NbSn3SSe7 (P3m1)

This crystal was built from TaSn3SSe7 (P3m1; itself made from SnSe2 by substitution) by replacing Ta by Nb.

We optimised the atoms and lattice with plane-wave r2SCAN+D3(BJ) in our DFT code, keeping the symmetry. We then ran the hybrid HSE06+D3(BJ) (VASP) on the result. For comparison we relaxed it with rVV10 (our DFT code).

Computing times, on virtual CPUs of a shared AMD EPYC server
Method | k-points | One run
r2SCAN+D3(BJ) (our DFT code) | 9×9×1 | 81 s on 1 CPU
r2SCAN+D3(BJ) (VASP) | 9×9×1 | not given
rVV10 (our DFT code) | 9×9×1 | 49 s on 1 CPU
r2SCAN+D3(BJ)+SOC (VASP) | 9×9×1 | not given
r2SCAN+D3(BJ)-ATM (our DFT code) | 9×9×1 | 57 s on 1 CPU
SCAN+rVV10 (VASP) | 9×9×1 | not given
HSE06+D3(BJ) (VASP) | 8×8×1 | not given
HSE06+D3(BJ) (our DFT code) | 9×9×1 | 88 s on 6 CPUs
PBEsol+DMFT (w2dynamics) | 10×10×2 | not given
One run is the wall time to compute the 12-atom cell from scratch, at fixed geometry with those k-points, plus any analysis of its bands, orbitals and charges, which differs between methods. HSE06+D3(BJ) (VASP) takes its exact exchange from every second k-point along each axis. DMFT's k-points and times are for primitive cells, which can have fewer atoms, and one run covers its bands and all the iterations of its loop.

The formation energy's elemental references include the S8 molecule. HSE06+D3(BJ) tends to make a metal's bands too wide and its moments too large, so a GGA is often nearer to measurement. The density of states is a broadened average over interpolated bands, and can be 20% or more from the value at the Fermi level itself.

data_NbSn3SSe7
_symmetry_space_group_name_H-M 'P3m1'
_symmetry_Int_Tables_number 156
_cell_length_a 3.728
_cell_length_b 3.728
_cell_length_c 24.692
_cell_angle_alpha 90
_cell_angle_beta 90
_cell_angle_gamma 120
loop_
_atom_site_label
_atom_site_fract_x
_atom_site_fract_y
_atom_site_fract_z
S1 0.3333 0.6667 0.568
Se1 0.6667 0.3333 0.1868
Se2 0.3333 0.6667 0.0594
Se3 0.6667 0.3333 0.4445
Se4 0.3333 0.6667 0.3168
Se5 0.6667 0.3333 0.6842
Se6 0.6667 0.3333 0.9294
Se7 0.3333 0.6667 0.809
Sn1 0 0 0.9944
Sn2 0 0 0.2518
Sn3 0 0 0.5093
Nb1 0 0 0.7465

Property | Method and value
Formation energy (eV/atom) | r2SCAN+D3(BJ) gives −0.557, rVV10 gives −0.409
Volume per atom (Å³) | r2SCAN+D3(BJ) gives 24.76, rVV10 gives 25.58
Bulk modulus (GPa) | r2SCAN+D3(BJ) gives 35, rVV10 gives 37
Density of states within 0.4 eV of E_F (states/eV per atom) | r2SCAN+D3(BJ) gives 0.21, HSE06+D3(BJ) gives 0.13, rVV10 gives 0.28

It has no band gap in r2SCAN+D3(BJ), and the states at the Fermi level are mainly Nb d. It has none in HSE06+D3(BJ) either. Dynamical mean-field theory (PBEsol+DMFT in w2dynamics; U = 3 eV and J = 0.48 eV on Nb d; a static U of 3 eV on S p and 3 eV on Se p) describes the paramagnet at 600 K. Such results depend on U and J, and some true Mott insulators stay metals. The paramagnet is a Fermi liquid. It has a mass enhancement of 1.2 and no large unscreened d moment.

At 0 K, rVV10 finds no imaginary vibration at the zone centre.